Relaxed structures from a DFT study of In on C's site in SiC (F-43m)

They can include metastable forms and reference structures, such as a clean host or a free molecule. Learned potentials proposed many of the starting structures, and made any amorphous part.

A periodic cell (C35InSi36, charge +3), relaxed in HSE06:
72
Lattice="0 -4.3567 8.7134 8.7134 0 4.3567 -4.3567 8.7134 0" pbc="T T T"
In 1.115 1.282 1.114
C -1.163 3.332 1.09
Si -2.242 4.405 2.191
Si 0.05 6.477 2.178
Si 2.49 -0.317 2.452
Si -0.373 2.415 2.504
C 1.07 -1.097 3.279
C 3.283 1.103 3.27
C 1.091 3.297 3.298
C 3.262 5.438 3.263
C -1.095 5.451 3.272
C 1.093 7.619 3.261
C -1.214 1.068 3.39
Si 2.155 6.489 4.333
Si -0.02 0.013 4.39
Si 4.405 -0.005 4.393
Si 2.168 2.187 4.375
Si 6.506 2.196 4.371
Si 4.349 4.349 4.353
Si -0.012 4.378 4.391
Si -2.17 6.501 4.403
C 3.28 -1.086 5.439
C 1.08 1.104 5.434
C 3.271 3.262 5.439
C 1.13 5.437 5.422
C 5.413 5.466 5.439
C 5.451 1.103 5.46
C -1.096 3.265 5.451
C -3.276 5.436 5.457
C 3.23 7.612 5.464
Si 0.006 -2.175 6.518
Si 2.192 0.045 6.499
Si -0.003 2.182 6.54
Si 4.353 2.193 6.54
Si 2.195 4.348 6.532
Si -2.167 4.359 6.517
Si 0.079 6.537 6.474
Si 4.341 6.521 6.533
Si 6.507 0.013 6.557
C -0.967 5.413 7.505
C 1.09 -1.065 7.589
C 5.446 -1.091 7.622
C -1.088 1.085 7.625
C 3.278 1.09 7.62
C -3.257 3.255 7.615
C 1.105 3.255 7.614
C 5.43 3.277 7.638
C 3.264 5.45 7.624
Si 2.547 -1.949 8.37
Si 6.543 -2.171 8.706
Si -0.001 0.011 8.717
Si 4.396 0.037 8.703
Si -2.184 2.147 8.715
Si 2.186 2.173 8.7
Si 0.041 4.349 8.684
Si 4.341 4.361 8.714
Si 6.464 2.193 8.786
C 5.443 -3.263 9.783
C 3.324 -1.056 9.808
C 7.621 -1.095 9.811
C 1.109 1.065 9.79
C 5.425 1.088 9.848
C -1.044 3.225 9.776
C 3.26 3.265 9.804
Si 2.142 4.348 10.845
Si 4.391 -2.173 10.878
Si 2.181 -0.003 10.882
Si 6.536 -0.006 10.905
Si 4.325 2.14 10.866
C 7.603 -3.247 11.973
C 5.442 -1.092 11.983
Si 4.073 4.079 12.807

A periodic cell (C35InSi36, charge +2, net moment 1 μB), relaxed in HSE06:
72
Lattice="0 -4.3567 8.7134 8.7134 0 4.3567 -4.3567 8.7134 0" pbc="T T T"
C -1.169 3.347 1.082
In 1.161 1.206 1.168
Si -2.234 4.412 2.191
Si 0.056 6.478 2.18
Si 2.464 -0.291 2.449
Si -0.351 2.404 2.451
C 1.082 -1.141 3.333
C 3.331 1.096 3.317
C 1.1 3.289 3.283
C -1.086 5.445 3.278
C 3.266 5.441 3.264
C 1.103 7.619 3.266
C -1.194 1.077 3.384
Si 2.165 6.497 4.339
Si -0.007 0.01 4.386
Si 4.414 0 4.4
Si 2.186 2.187 4.365
Si 6.507 2.202 4.368
Si -0.002 4.372 4.383
Si 4.354 4.358 4.357
Si -2.168 6.495 4.413
C 3.289 -1.086 5.444
C 1.089 1.118 5.423
C 3.277 3.27 5.443
C 1.133 5.44 5.424
C 5.414 5.475 5.446
C 5.469 1.104 5.471
C -1.091 3.268 5.452
C -3.273 5.427 5.472
C 3.24 7.62 5.469
Si 0.005 -2.164 6.514
Si 2.194 0.055 6.486
Si 0.003 2.186 6.536
Si 4.362 2.195 6.541
Si -2.165 4.359 6.526
Si 2.196 4.351 6.535
Si 0.072 6.538 6.484
Si 4.351 6.531 6.55
Si 6.518 0.018 6.565
C 1.088 -1.026 7.548
C -0.978 5.423 7.514
C 5.45 -1.087 7.623
C -1.089 1.095 7.622
C 3.282 1.095 7.617
C -3.26 3.267 7.631
C 1.105 3.259 7.616
C 5.436 3.282 7.639
C 3.264 5.452 7.63
Si 2.474 -1.955 8.38
Si 6.538 -2.168 8.709
Si 0.005 0.015 8.709
Si 4.391 0.033 8.705
Si -2.175 2.159 8.728
Si 2.189 2.174 8.702
Si 0.026 4.348 8.691
Si 4.346 4.364 8.72
Si 6.477 2.195 8.78
C 5.434 -3.262 9.78
C 3.324 -1.06 9.802
C 7.616 -1.087 9.807
C 1.121 1.062 9.791
C 5.425 1.097 9.845
C -1.016 3.2 9.793
C 3.261 3.269 9.806
Si 2.137 4.355 10.844
Si 4.382 -2.178 10.885
Si 2.19 -0.007 10.875
Si 6.535 0.002 10.903
Si 4.331 2.15 10.874
C 7.58 -3.238 11.947
C 5.441 -1.083 11.981
Si 4.07 4.126 12.815

A periodic cell (C35InSi36, charge +5), relaxed in DD-RSH-CAM:
72
Lattice="0 -4.3567 8.7134 8.7134 0 4.3567 -4.3567 8.7134 0" pbc="T T T"
In 1.129 1.21 1.12
C -1.112 3.292 1.071
Si -2.249 4.413 2.195
Si 0.05 6.481 2.181
Si 2.504 -0.345 2.503
Si -0.388 2.542 2.547
C 1.068 -1.115 3.294
C -1.119 1.077 3.3
C 3.283 1.101 3.279
C 1.103 3.281 3.277
C -1.092 5.444 3.273
C 3.263 5.431 3.261
C 1.091 7.616 3.265
Si 2.147 6.479 4.337
Si 0 0.006 4.394
Si 4.411 -0.009 4.399
Si 2.177 2.181 4.387
Si 6.501 2.177 4.359
Si 4.349 4.34 4.35
Si -0.019 4.394 4.415
Si -2.177 6.485 4.415
C 3.274 -1.091 5.447
C 1.073 1.11 5.437
C 3.268 3.263 5.442
C 1.117 5.431 5.447
C 5.422 5.452 5.431
C 5.452 1.101 5.459
C -1.097 3.268 5.456
C -3.282 5.428 5.456
C 3.243 7.606 5.46
Si -0.004 -2.183 6.502
Si 6.513 0.012 6.531
Si 2.195 0.07 6.479
Si 4.354 2.191 6.533
Si 2.195 4.341 6.545
Si -2.194 4.357 6.517
Si 0.072 6.549 6.487
Si 4.348 6.506 6.533
Si -0.006 2.185 6.551
C 1.071 -1.068 7.598
C 5.455 -1.087 7.621
C -1.092 1.087 7.625
C 3.273 1.09 7.62
C -3.256 3.242 7.607
C 1.089 3.266 7.621
C 5.442 3.268 7.631
C -1.061 5.431 7.593
C 3.267 5.445 7.623
Si 2.552 -1.81 8.323
Si 6.551 -2.177 8.707
Si 0.003 0.036 8.712
Si 4.409 0.048 8.689
Si -2.186 2.142 8.714
Si 2.179 2.184 8.7
Si 0.037 4.357 8.709
Si 4.34 4.357 8.712
Si 6.475 2.2 8.78
C 5.446 -3.26 9.784
C 3.284 -1.083 9.816
C 7.623 -1.089 9.802
C 1.105 1.078 9.788
C 5.447 1.075 9.831
C -1.066 3.239 9.78
C 3.264 3.259 9.8
Si 4.329 2.129 10.85
Si 2.139 4.341 10.837
Si 4.398 -2.187 10.884
Si 2.176 0.021 10.877
Si 6.545 -0.015 10.907
C 7.602 -3.251 11.963
C 5.444 -1.095 11.981
Si 4.054 4.052 12.769

A periodic cell (C35InSi36, charge +4, net moment 1 μB), relaxed in DD-RSH-CAM:
72
Lattice="0 -4.3567 8.7134 8.7134 0 4.3567 -4.3567 8.7134 0" pbc="T T T"
In 1.087 1.245 1.083
C -1.134 3.303 1.077
Si -2.243 4.4 2.19
Si 0.043 6.479 2.176
Si 2.479 -0.321 2.471
Si -0.373 2.478 2.534
C 1.065 -1.111 3.286
C -1.172 1.067 3.346
C 3.281 1.1 3.272
C 1.099 3.291 3.291
C -1.095 5.443 3.268
C 3.262 5.431 3.259
C 1.09 7.614 3.259
Si 2.146 6.478 4.332
Si -0.013 0.004 4.39
Si 4.404 -0.01 4.392
Si 2.173 2.181 4.379
Si 6.501 2.18 4.363
Si 4.347 4.34 4.35
Si -0.016 4.383 4.4
Si -2.175 6.49 4.404
C 3.275 -1.092 5.439
C 1.074 1.104 5.431
C -1.098 3.262 5.449
C 3.268 3.26 5.439
C 1.121 5.431 5.433
C 5.418 5.453 5.432
C 5.449 1.097 5.457
C -3.28 5.428 5.453
C 3.237 7.604 5.459
Si 0 -2.183 6.504
Si 6.507 0.008 6.541
Si 2.192 0.054 6.484
Si -0.006 2.181 6.542
Si 4.351 2.188 6.534
Si 2.193 4.341 6.537
Si -2.18 4.354 6.511
Si 0.071 6.538 6.479
Si 4.344 6.508 6.53
C -1.013 5.42 7.541
C 1.077 -1.065 7.584
C 5.449 -1.093 7.618
C -1.093 1.083 7.622
C 3.272 1.087 7.617
C -3.257 3.242 7.604
C 1.094 3.257 7.615
C 5.435 3.267 7.632
C 3.264 5.443 7.621
Si 2.546 -1.877 8.342
Si 6.545 -2.177 8.703
Si 0 0.021 8.71
Si 4.399 0.037 8.692
Si -2.187 2.141 8.712
Si 2.179 2.175 8.696
Si 0.035 4.351 8.692
Si 4.34 4.355 8.709
Si 6.47 2.189 8.777
C 5.441 -3.264 9.78
C 3.304 -1.07 9.811
C 7.619 -1.096 9.805
C 1.103 1.07 9.786
C 5.435 1.076 9.835
C -1.064 3.236 9.775
C 3.26 3.258 9.798
Si 2.136 4.34 10.835
Si 4.391 -2.184 10.879
Si 2.175 0.006 10.877
Si 6.538 -0.014 10.904
Si 4.326 2.127 10.85
C 7.603 -3.253 11.966
C 5.442 -1.098 11.98
Si 4.051 4.043 12.769

A periodic cell (C35InSi36, charge +3, net moment 2 μB), relaxed in DD-RSH-CAM:
72
Lattice="0 -4.3567 8.7134 8.7134 0 4.3567 -4.3567 8.7134 0" pbc="T T T"
C -1.161 3.34 1.07
In 1.178 1.167 1.176
Si -2.243 4.414 2.19
Si 0.054 6.474 2.179
Si 2.467 -0.328 2.469
Si -0.35 2.469 2.457
C 1.075 -1.156 3.339
C -1.155 1.083 3.337
C 3.318 1.09 3.309
C 1.102 3.29 3.28
C -1.089 5.441 3.276
C 3.264 5.436 3.262
C 1.1 7.615 3.266
Si 2.156 6.489 4.34
Si -0.003 0.006 4.385
Si 4.41 -0.005 4.399
Si 2.183 2.183 4.368
Si 6.501 2.193 4.362
Si -0.009 4.379 4.394
Si 4.35 4.351 4.354
Si -2.174 6.484 4.419
C 3.28 -1.091 5.447
C 1.081 1.119 5.421
C 3.271 3.267 5.44
C 1.121 5.438 5.438
C 5.413 5.467 5.441
C 5.462 1.102 5.466
C -1.096 3.269 5.453
C -3.279 5.421 5.471
C 3.247 7.62 5.466
Si -0.002 -2.17 6.504
Si 6.516 0.018 6.549
Si 2.189 0.064 6.476
Si -0.003 2.185 6.537
Si 4.357 2.193 6.536
Si 2.192 4.346 6.539
Si -2.179 4.356 6.524
Si 0.062 6.542 6.494
Si 4.349 6.52 6.548
C 1.072 -1.021 7.544
C 5.452 -1.087 7.621
C -1.096 1.093 7.617
C 3.275 1.094 7.615
C -3.258 3.255 7.622
C 1.094 3.261 7.617
C 5.437 3.277 7.634
C -1.025 5.43 7.555
C 3.261 5.446 7.627
Si 2.459 -1.891 8.364
Si 6.539 -2.173 8.706
Si -0.001 0.027 8.702
Si 4.391 0.033 8.696
Si -2.179 2.151 8.724
Si 2.181 2.175 8.699
Si 0.024 4.347 8.702
Si 4.343 4.359 8.717
Si 6.483 2.196 8.77
C 5.436 -3.263 9.781
C 3.302 -1.073 9.804
C 7.614 -1.087 9.801
C 1.116 1.062 9.787
C 5.434 1.088 9.831
C -1.023 3.195 9.79
C 3.26 3.263 9.802
Si 2.136 4.348 10.841
Si 4.382 -2.188 10.885
Si 2.183 0.003 10.873
Si 6.535 -0.005 10.901
Si 4.33 2.139 10.86
C 7.588 -3.242 11.953
C 5.436 -1.089 11.977
Si 4.065 4.097 12.791

A periodic cell (C35InSi36, charge +2, net moment 3 μB), relaxed in DD-RSH-CAM:
72
Lattice="0 -4.3567 8.7134 8.7134 0 4.3567 -4.3567 8.7134 0" pbc="T T T"
In 1.098 1.091 1.098
C -1.14 3.339 1.084
Si -2.224 4.412 2.195
Si 0.051 6.486 2.185
Si 2.464 -0.274 2.465
Si -0.264 2.47 2.456
C 1.085 -1.141 3.338
C -1.127 1.094 3.33
C 3.338 1.104 3.33
C 1.113 3.337 3.325
C -1.084 5.448 3.285
C 3.272 5.444 3.27
C 1.099 7.618 3.271
Si 0.008 0.013 4.387
Si 4.42 0.004 4.407
Si 2.193 2.199 4.376
Si 6.522 2.191 4.365
Si -0.001 4.394 4.414
Si 4.36 4.362 4.361
Si -2.169 6.496 4.419
Si 2.154 6.49 4.356
C 1.093 1.124 5.43
C 5.426 5.473 5.45
C 3.286 -1.083 5.455
C 5.477 1.106 5.476
C -1.087 3.276 5.46
C 3.283 3.278 5.454
C -3.271 5.427 5.476
C 1.106 5.445 5.461
C 3.216 7.58 5.461
Si 0 -2.173 6.52
Si 6.537 0.015 6.55
Si 2.195 0.061 6.491
Si 0.004 2.191 6.542
Si 4.37 2.198 6.544
Si -2.181 4.353 6.537
Si 2.193 4.357 6.548
Si 0.056 6.548 6.513
Si 4.35 6.529 6.547
C 5.46 -1.079 7.627
C 1.084 -1.023 7.563
C -1.083 1.097 7.625
C 3.283 1.1 7.62
C -3.261 3.21 7.581
C 1.097 3.268 7.625
C 5.448 3.282 7.64
C -1.038 5.442 7.575
C 3.27 5.45 7.637
Si 2.453 -1.892 8.442
Si 6.543 -2.168 8.714
Si 0.008 0.029 8.712
Si 4.409 0.044 8.704
Si -2.179 2.161 8.719
Si 2.187 2.18 8.706
Si 0.019 4.357 8.706
Si 4.351 4.361 8.725
Si 6.505 2.199 8.765
C 5.431 -3.259 9.781
C 7.626 -1.082 9.807
C 3.336 -1.033 9.815
C 1.12 1.071 9.798
C 5.457 1.091 9.815
C -1.027 3.209 9.797
C 3.264 3.263 9.803
Si 2.137 4.354 10.844
Si 4.389 -2.173 10.892
Si 2.196 0.014 10.89
Si 6.545 0.004 10.902
Si 4.347 2.137 10.858
C 7.564 -3.251 11.927
C 5.452 -1.079 11.987
Si 4.086 4.095 12.803

A periodic cell (C35InSi36, charge +1, net moment 2 μB), relaxed in DD-RSH-CAM:
72
Lattice="0 -4.3567 8.7134 8.7134 0 4.3567 -4.3567 8.7134 0" pbc="T T T"
In 1.09 1.144 1.096
C -1.166 3.345 1.084
Si -2.23 4.404 2.188
Si 0.043 6.481 2.177
Si 2.442 -0.264 2.429
Si -0.286 2.419 2.453
C 1.077 -1.14 3.327
C 3.328 1.1 3.317
C 1.1 3.335 3.326
C -1.093 5.447 3.278
C 3.264 5.439 3.264
C 1.093 7.614 3.262
C -1.18 1.083 3.368
Si 2.154 6.491 4.346
Si -0.009 0.01 4.379
Si 4.409 0.001 4.395
Si 2.181 2.196 4.362
Si 6.519 2.192 4.364
Si -0.006 4.384 4.399
Si 4.352 4.359 4.355
Si -2.176 6.498 4.408
C 3.282 -1.086 5.443
C 1.088 1.117 5.421
C 3.277 3.271 5.446
C 1.109 5.443 5.441
C 5.414 5.473 5.447
C 5.47 1.101 5.47
C -1.095 3.269 5.453
C -3.275 5.424 5.471
C 3.205 7.578 5.458
Si -0.002 -2.176 6.522
Si 2.188 0.048 6.489
Si -0.003 2.184 6.533
Si 4.362 2.193 6.539
Si -2.176 4.349 6.533
Si 2.187 4.354 6.536
Si 0.057 6.539 6.496
Si 4.339 6.531 6.541
Si 6.53 0.011 6.555
C -1 5.428 7.526
C 5.451 -1.086 7.62
C 1.085 -1.028 7.551
C -1.088 1.089 7.619
C 3.279 1.094 7.613
C -3.268 3.21 7.58
C 1.097 3.257 7.616
C 5.435 3.28 7.637
C 3.261 5.447 7.631
Si 2.464 -1.946 8.433
Si 6.534 -2.172 8.707
Si 0.002 0.009 8.708
Si 4.399 0.035 8.702
Si -2.185 2.157 8.713
Si 2.183 2.17 8.7
Si 0.013 4.35 8.688
Si 4.343 4.357 8.72
Si 6.489 2.191 8.768
C 5.424 -3.267 9.774
C 7.617 -1.091 9.805
C 3.344 -1.032 9.806
C 1.115 1.06 9.792
C 5.437 1.091 9.82
C -1.028 3.2 9.788
C 3.256 3.26 9.799
Si 2.133 4.352 10.843
Si 4.378 -2.174 10.882
Si 2.189 -0.006 10.884
Si 6.534 0.001 10.896
Si 4.338 2.137 10.862
C 7.561 -3.256 11.927
C 5.444 -1.085 11.982
Si 4.097 4.107 12.824

A periodic cell (C35InSi36, net moment 1 μB), relaxed in DD-RSH-CAM:
72
Lattice="0 -4.3567 8.7134 8.7134 0 4.3567 -4.3567 8.7134 0" pbc="T T T"
In 1.126 1.107 1.117
C -1.18 3.358 1.071
Si -2.232 4.407 2.183
Si 0.044 6.475 2.176
Si 2.425 -0.252 2.432
Si -0.28 2.409 2.403
C 1.099 3.323 3.307
C -1.091 5.436 3.278
C 3.262 5.437 3.26
C 1.098 7.608 3.263
C 1.082 -1.18 3.364
C -1.169 1.084 3.357
C 3.364 1.088 3.354
Si 2.19 2.189 4.347
Si 2.161 6.495 4.346
Si -0.002 0.002 4.366
Si 4.415 -0.004 4.401
Si 6.514 2.193 4.355
Si -0.004 4.372 4.388
Si 4.35 4.362 4.353
Si -2.177 6.485 4.413
C 3.283 -1.093 5.446
C 1.09 1.123 5.406
C -1.097 3.265 5.447
C 3.275 3.271 5.444
C 1.107 5.44 5.435
C 5.407 5.476 5.448
C 5.481 1.097 5.476
C -3.279 5.409 5.48
C 3.21 7.587 5.453
Si -0.012 -2.173 6.512
Si 2.184 0.051 6.473
Si -0.004 2.182 6.524
Si 4.364 2.189 6.535
Si -2.183 4.341 6.536
Si 2.183 4.353 6.533
Si 0.046 6.531 6.5
Si 4.343 6.541 6.548
Si 6.537 0.01 6.555
C 1.073 -1.003 7.515
C -1.017 5.427 7.527
C 5.447 -1.089 7.616
C -1.097 1.093 7.611
C 3.275 1.092 7.606
C -3.277 3.213 7.585
C 1.091 3.256 7.612
C 5.434 3.278 7.633
C 3.255 5.445 7.629
Si 2.398 -1.953 8.423
Si 6.523 -2.175 8.705
Si -0.002 0.011 8.697
Si 4.386 0.023 8.698
Si -2.185 2.166 8.721
Si 2.179 2.166 8.696
Si -0.009 4.341 8.691
Si 4.341 4.355 8.719
Si 6.494 2.186 8.757
C 5.408 -3.272 9.765
C 7.607 -1.088 9.796
C 3.33 -1.048 9.795
C 1.12 1.051 9.788
C 5.429 1.091 9.811
C -1.008 3.17 9.796
C 3.25 3.257 9.794
Si 2.121 4.352 10.834
Si 4.361 -2.187 10.883
Si 2.19 -0.014 10.874
Si 6.526 0.002 10.889
Si 4.336 2.142 10.865
C 7.531 -3.251 11.894
C 5.434 -1.083 11.975
Si 4.094 4.16 12.82

A periodic cell (C35InSi36, charge -1), relaxed in DD-RSH-CAM:
72
Lattice="0 -4.3567 8.7134 8.7134 0 4.3567 -4.3567 8.7134 0" pbc="T T T"
In 1.091 1.084 1.091
C -1.171 3.362 1.08
Si -2.222 4.407 2.184
Si 0.038 6.481 2.178
Si 2.4 -0.229 2.408
Si -0.211 2.426 2.4
C -1.149 1.095 3.345
C 1.107 3.366 3.344
C -1.091 5.442 3.284
C 3.266 5.439 3.265
C 1.093 7.607 3.265
C 1.083 -1.176 3.363
C 3.359 1.093 3.351
Si 2.191 2.201 4.348
Si 0.001 0.006 4.363
Si 4.411 0 4.398
Si 6.534 2.188 4.358
Si -0.004 4.387 4.406
Si 4.356 4.367 4.356
Si -2.178 6.492 4.413
Si 2.154 6.491 4.356
C 3.283 -1.088 5.45
C 1.095 1.127 5.408
C 5.486 1.098 5.477
C -1.095 3.271 5.454
C 3.28 3.277 5.451
C -3.275 5.411 5.485
C 1.088 5.445 5.456
C 5.412 5.48 5.453
C 3.184 7.551 5.452
Si -0.009 -2.18 6.529
Si 2.185 0.05 6.481
Si 6.553 0.007 6.55
Si -0.003 2.185 6.526
Si 4.371 2.192 6.537
Si 2.179 4.359 6.538
Si 0.037 6.535 6.518
Si 4.336 6.545 6.547
Si -2.188 4.338 6.553
C 1.08 -0.999 7.524
C -1.031 5.438 7.548
C 5.454 -1.084 7.619
C -1.09 1.093 7.613
C 3.28 1.098 7.607
C -3.277 3.173 7.554
C 1.09 3.258 7.616
C 5.44 3.282 7.635
C 3.258 5.443 7.636
Si 2.391 -1.937 8.488
Si 6.526 -2.174 8.71
Si 0.001 0.01 8.702
Si 4.403 0.034 8.699
Si -2.186 2.17 8.712
Si 2.181 2.168 8.699
Si 6.512 2.187 8.749
Si -0.015 4.347 8.695
Si 4.345 4.354 8.725
C 5.407 -3.272 9.768
C 7.615 -1.089 9.8
C 3.359 -1.011 9.804
C 1.122 1.053 9.794
C 5.449 1.093 9.794
C -1.01 3.174 9.797
C 3.251 3.254 9.794
Si 2.127 4.352 10.843
Si 4.363 -2.177 10.886
Si 2.199 -0.007 10.887
Si 6.532 0.006 10.887
Si 4.345 2.134 10.86
C 7.529 -3.264 11.891
C 5.446 -1.081 11.982
Si 4.129 4.142 12.848

A periodic cell (C35InSi36, charge +1), relaxed in DD-RSH-CAM:
72
Lattice="0 -4.3567 8.7134 8.7134 0 4.3567 -4.3567 8.7134 0" pbc="T T T"
C -1.17 3.355 1.079
In 1.177 1.155 1.167
Si -2.226 4.415 2.195
Si 0.058 6.482 2.187
Si -0.334 2.4 2.431
Si 2.461 -0.242 2.467
C 1.109 3.287 3.283
C -1.078 5.44 3.286
C 3.271 5.441 3.267
C 1.114 7.618 3.274
C 1.097 -1.165 3.371
C -1.177 1.081 3.386
C 3.39 1.095 3.38
Si 2.183 6.509 4.347
Si 0.008 0.007 4.384
Si 4.436 0.001 4.421
Si 2.206 2.185 4.364
Si 6.509 2.205 4.364
Si 0.007 4.367 4.384
Si 4.358 4.366 4.364
Si -2.163 6.492 4.422
C 1.098 1.127 5.42
C 1.139 5.444 5.426
C 3.297 -1.09 5.456
C 5.493 1.105 5.492
C -1.088 3.267 5.455
C 3.284 3.276 5.453
C -3.27 5.42 5.485
C 5.418 5.482 5.456
C 3.258 7.638 5.466
Si -0.005 -2.159 6.509
Si 2.197 0.059 6.481
Si 0.007 2.188 6.537
Si 4.372 2.194 6.546
Si -2.168 4.353 6.533
Si 2.2 4.358 6.542
Si 0.07 6.534 6.495
Si 6.538 0.02 6.573
Si 4.365 6.551 6.561
C 1.08 -1.006 7.527
C -0.988 5.422 7.518
C 5.454 -1.086 7.624
C -1.091 1.104 7.624
C 3.283 1.095 7.619
C -3.265 3.267 7.631
C 1.105 3.264 7.62
C 5.441 3.284 7.644
C 3.267 5.459 7.634
Si 2.425 -1.964 8.371
Si 6.534 -2.166 8.713
Si 0.006 0.021 8.708
Si 4.381 0.02 8.709
Si -2.171 2.177 8.742
Si 2.19 2.174 8.705
Si 0.011 4.345 8.7
Si 4.35 4.368 8.726
Si 6.486 2.191 8.778
C 5.42 -3.262 9.774
C 3.305 -1.08 9.802
C 7.612 -1.077 9.805
C 1.128 1.06 9.796
C 5.42 1.097 9.842
C -0.998 3.186 9.811
C 3.259 3.271 9.805
Si 2.126 4.361 10.838
Si 4.373 -2.187 10.897
Si 2.192 -0.01 10.876
Si 6.533 0.009 10.905
Si 4.335 2.159 10.883
C 7.537 -3.226 11.901
C 5.437 -1.074 11.983
Si 4.083 4.207 12.811

A periodic cell (C35InSi36, charge +3), relaxed in DD-RSH-CAM:
72
Lattice="0 -4.3567 8.7134 8.7134 0 4.3567 -4.3567 8.7134 0" pbc="T T T"
In 1.117 1.283 1.115
C -1.164 3.333 1.086
Si -2.243 4.404 2.19
Si 0.05 6.477 2.178
Si 2.492 -0.32 2.456
Si -0.378 2.427 2.51
C 1.069 -1.098 3.28
C 3.284 1.104 3.271
C 1.095 3.298 3.299
C -1.095 5.449 3.271
C 3.262 5.438 3.263
C 1.093 7.618 3.261
C -1.212 1.067 3.387
Si 2.155 6.489 4.334
Si -0.02 0.012 4.39
Si 4.405 -0.006 4.394
Si 2.17 2.186 4.375
Si 6.506 2.195 4.37
Si 4.349 4.349 4.353
Si -0.012 4.378 4.391
Si -2.17 6.499 4.403
C 3.28 -1.087 5.439
C 1.079 1.104 5.433
C 3.272 3.262 5.439
C 1.13 5.437 5.423
C 5.413 5.466 5.439
C 5.452 1.103 5.461
C -1.096 3.264 5.451
C -3.276 5.435 5.457
C 3.23 7.611 5.465
Si 0.005 -2.176 6.517
Si 2.191 0.045 6.498
Si -0.003 2.183 6.541
Si 4.352 2.192 6.54
Si 2.195 4.348 6.533
Si -2.168 4.358 6.517
Si 0.078 6.535 6.476
Si 4.341 6.521 6.533
Si 6.507 0.012 6.557
C -0.97 5.412 7.507
C 1.086 -1.064 7.587
C 5.446 -1.091 7.622
C -1.089 1.086 7.624
C 3.277 1.089 7.62
C -3.257 3.255 7.615
C 1.105 3.255 7.614
C 5.43 3.276 7.638
C 3.264 5.45 7.624
Si 2.552 -1.936 8.362
Si 6.544 -2.171 8.705
Si -0.001 0.012 8.716
Si 4.396 0.037 8.703
Si -2.185 2.147 8.716
Si 2.185 2.173 8.699
Si 0.041 4.349 8.684
Si 4.341 4.36 8.714
Si 6.466 2.192 8.785
C 5.443 -3.263 9.782
C 3.325 -1.056 9.811
C 7.62 -1.095 9.811
C 1.11 1.065 9.79
C 5.426 1.088 9.848
C -1.044 3.225 9.775
C 3.26 3.264 9.804
Si 2.142 4.348 10.845
Si 4.391 -2.174 10.879
Si 2.182 -0.002 10.882
Si 6.535 -0.006 10.905
Si 4.326 2.14 10.865
C 7.602 -3.247 11.972
C 5.442 -1.092 11.983
Si 4.072 4.078 12.806

A periodic cell (C35InSi36, charge +2, net moment 1 μB), relaxed in DD-RSH-CAM:
72
Lattice="0 -4.3567 8.7134 8.7134 0 4.3567 -4.3567 8.7134 0" pbc="T T T"
C -1.169 3.347 1.079
In 1.16 1.205 1.17
Si -2.234 4.411 2.19
Si 0.055 6.478 2.179
Si 2.467 -0.294 2.454
Si -0.356 2.414 2.459
C 1.081 -1.143 3.334
C 3.333 1.097 3.318
C 1.103 3.291 3.285
C -1.086 5.444 3.277
C 3.267 5.441 3.265
C 1.103 7.619 3.266
C -1.193 1.076 3.383
Si 2.164 6.496 4.339
Si -0.006 0.01 4.386
Si 4.415 0 4.401
Si 2.187 2.187 4.366
Si 6.507 2.201 4.367
Si -0.003 4.372 4.384
Si 4.354 4.358 4.357
Si -2.168 6.494 4.413
C 3.288 -1.087 5.444
C 1.089 1.119 5.423
C 3.278 3.27 5.443
C 1.133 5.441 5.425
C 5.414 5.474 5.446
C 5.47 1.104 5.472
C -1.092 3.268 5.452
C -3.273 5.426 5.472
C 3.239 7.62 5.47
Si 0.004 -2.165 6.513
Si 2.194 0.055 6.486
Si 0.002 2.186 6.537
Si 4.362 2.195 6.541
Si -2.166 4.358 6.526
Si 2.196 4.352 6.536
Si 0.071 6.537 6.485
Si 4.351 6.531 6.549
Si 6.519 0.018 6.564
C 1.085 -1.025 7.546
C -0.979 5.422 7.514
C 5.45 -1.088 7.623
C -1.09 1.095 7.622
C 3.281 1.095 7.617
C -3.259 3.266 7.63
C 1.105 3.259 7.616
C 5.436 3.281 7.639
C 3.264 5.452 7.63
Si 2.48 -1.944 8.373
Si 6.539 -2.168 8.708
Si 0.005 0.016 8.708
Si 4.391 0.032 8.704
Si -2.176 2.159 8.729
Si 2.188 2.174 8.701
Si 0.026 4.348 8.691
Si 4.347 4.363 8.719
Si 6.479 2.194 8.779
C 5.434 -3.262 9.78
C 3.325 -1.06 9.805
C 7.616 -1.087 9.807
C 1.121 1.061 9.791
C 5.426 1.097 9.844
C -1.017 3.199 9.792
C 3.261 3.268 9.806
Si 2.137 4.355 10.843
Si 4.383 -2.178 10.885
Si 2.19 -0.006 10.875
Si 6.535 0.002 10.903
Si 4.331 2.15 10.873
C 7.579 -3.237 11.945
C 5.441 -1.083 11.981
Si 4.067 4.123 12.812
